Relaxed structures: BaPb4Se5

In BaPb4Se5, every Se atom was replaced by S or Te. Each began in the structure of BaPb4Se5, and the atoms and the lattice relaxed within its symmetry.

BaPb4Se5 (Immm), relaxed in PBEsol (VASP):
{"group": "Immm", "cell": {"a": 4.375, "b": 6.198, "c": 21.932}, "sites": [["Ba", "2a", 0, 0, 0], ["Pb", "4i", 0, 0, 0.2026], ["Pb", "4i", 0, 0, 0.3985], ["Se", "2d", 0, 0.5, 0], ["Se", "4j", 0, 0.5, 0.1981], ["Se", "4j", 0, 0.5, 0.3933]]}

BaPb4Se5 (Immm), relaxed in r2SCAN (VASP):
{"group": "Immm", "cell": {"a": 4.43, "b": 6.28, "c": 22.22}, "sites": [["Ba", "2a", 0, 0, 0], ["Pb", "4i", 0, 0, 0.2023], ["Pb", "4i", 0, 0, 0.3979], ["Se", "2d", 0, 0.5, 0], ["Se", "4j", 0, 0.5, 0.198], ["Se", "4j", 0, 0.5, 0.3929]]}

BaPb4Se5 (Immm), relaxed in WC (SIESTA):
{"group": "Immm", "cell": {"a": 4.398, "b": 6.226, "c": 22.003}, "sites": [["Ba", "2a", 0, 0, 0], ["Pb", "4i", 0, 0, 0.2027], ["Pb", "4i", 0, 0, 0.3986], ["Se", "2d", 0, 0.5, 0], ["Se", "4j", 0, 0.5, 0.1981], ["Se", "4j", 0, 0.5, 0.3935]]}

BaPb4S5 (Immm), relaxed in PBEsol (VASP):
{"group": "Immm", "cell": {"a": 4.229, "b": 5.992, "c": 21.203}, "sites": [["Ba", "2a", 0, 0, 0], ["Pb", "4i", 0, 0, 0.2023], ["Pb", "4i", 0, 0, 0.3981], ["S", "2d", 0, 0.5, 0], ["S", "4j", 0, 0.5, 0.198], ["S", "4j", 0, 0.5, 0.3936]]}

BaPb4S5 (Immm), relaxed in r2SCAN (VASP):
{"group": "Immm", "cell": {"a": 4.282, "b": 6.07, "c": 21.48}, "sites": [["Ba", "2a", 0, 0, 0], ["Pb", "4i", 0, 0, 0.202], ["Pb", "4i", 0, 0, 0.3976], ["S", "2d", 0, 0.5, 0], ["S", "4j", 0, 0.5, 0.1978], ["S", "4j", 0, 0.5, 0.3931]]}

BaPb4S5 (Immm), relaxed in WC (SIESTA):
{"group": "Immm", "cell": {"a": 4.249, "b": 6.016, "c": 21.271}, "sites": [["Ba", "2a", 0, 0, 0], ["Pb", "4i", 0, 0, 0.2024], ["Pb", "4i", 0, 0, 0.3983], ["S", "2d", 0, 0.5, 0], ["S", "4j", 0, 0.5, 0.1982], ["S", "4j", 0, 0.5, 0.3938]]}

BaPb4Te5 (Immm), relaxed in PBEsol (VASP):
{"group": "Immm", "cell": {"a": 4.62, "b": 6.555, "c": 23.209}, "sites": [["Ba", "2a", 0, 0, 0], ["Pb", "4i", 0, 0, 0.2034], ["Pb", "4i", 0, 0, 0.3989], ["Te", "2d", 0, 0.5, 0], ["Te", "4j", 0, 0.5, 0.1979], ["Te", "4j", 0, 0.5, 0.3919]]}

BaPb4Te5 (Immm), relaxed in r2SCAN (VASP):
{"group": "Immm", "cell": {"a": 4.691, "b": 6.656, "c": 23.563}, "sites": [["Ba", "2a", 0, 0, 0], ["Pb", "4i", 0, 0, 0.2029], ["Pb", "4i", 0, 0, 0.3982], ["Te", "2d", 0, 0.5, 0], ["Te", "4j", 0, 0.5, 0.1979], ["Te", "4j", 0, 0.5, 0.3917]]}

BaPb4Te5 (Immm), relaxed in WC (SIESTA):
{"group": "Immm", "cell": {"a": 4.636, "b": 6.574, "c": 23.26}, "sites": [["Ba", "2a", 0, 0, 0], ["Pb", "4i", 0, 0, 0.2037], ["Pb", "4i", 0, 0, 0.3992], ["Te", "2d", 0, 0.5, 0], ["Te", "4j", 0, 0.5, 0.1978], ["Te", "4j", 0, 0.5, 0.3921]]}

BaPb4S5 (Immm), held on the lattice of BaPb4Se5, relaxed in HSE06 (VASP):
{"group": "Immm", "cell": {"a": 4.42, "b": 6.267, "c": 22.194}, "sites": [["Ba", "2a", 0, 0, 0], ["Pb", "4i", 0, 0, 0.1999], ["Pb", "4i", 0, 0, 0.3959], ["S", "2d", 0, 0.5, 0], ["S", "4j", 0, 0.5, 0.1969], ["S", "4j", 0, 0.5, 0.3924]]}

BaPb4S5 (Immm), held on the lattice of BaPb4Se5, relaxed in PBEsol (VASP):
{"group": "Immm", "cell": {"a": 4.375, "b": 6.198, "c": 21.932}, "sites": [["Ba", "2a", 0, 0, 0], ["Pb", "4i", 0, 0, 0.201], ["Pb", "4i", 0, 0, 0.3967], ["S", "2d", 0, 0.5, 0], ["S", "4j", 0, 0.5, 0.1978], ["S", "4j", 0, 0.5, 0.3931]]}

BaPb4S5 (Immm), held on the lattice of BaPb4Se5, relaxed in r2SCAN (VASP):
{"group": "Immm", "cell": {"a": 4.43, "b": 6.28, "c": 22.218}, "sites": [["Ba", "2a", 0, 0, 0], ["Pb", "4i", 0, 0, 0.2003], ["Pb", "4i", 0, 0, 0.396], ["S", "2d", 0, 0.5, 0], ["S", "4j", 0, 0.5, 0.197], ["S", "4j", 0, 0.5, 0.3924]]}

BaPb4S5 (Immm), held on the lattice of BaPb4Se5, relaxed in WC (SIESTA):
{"group": "Immm", "cell": {"a": 4.398, "b": 6.226, "c": 21.999}, "sites": [["Ba", "2a", 0, 0, 0], ["Pb", "4i", 0, 0, 0.2013], ["Pb", "4i", 0, 0, 0.397], ["S", "2d", 0, 0.5, 0], ["S", "4j", 0, 0.5, 0.198], ["S", "4j", 0, 0.5, 0.3934]]}
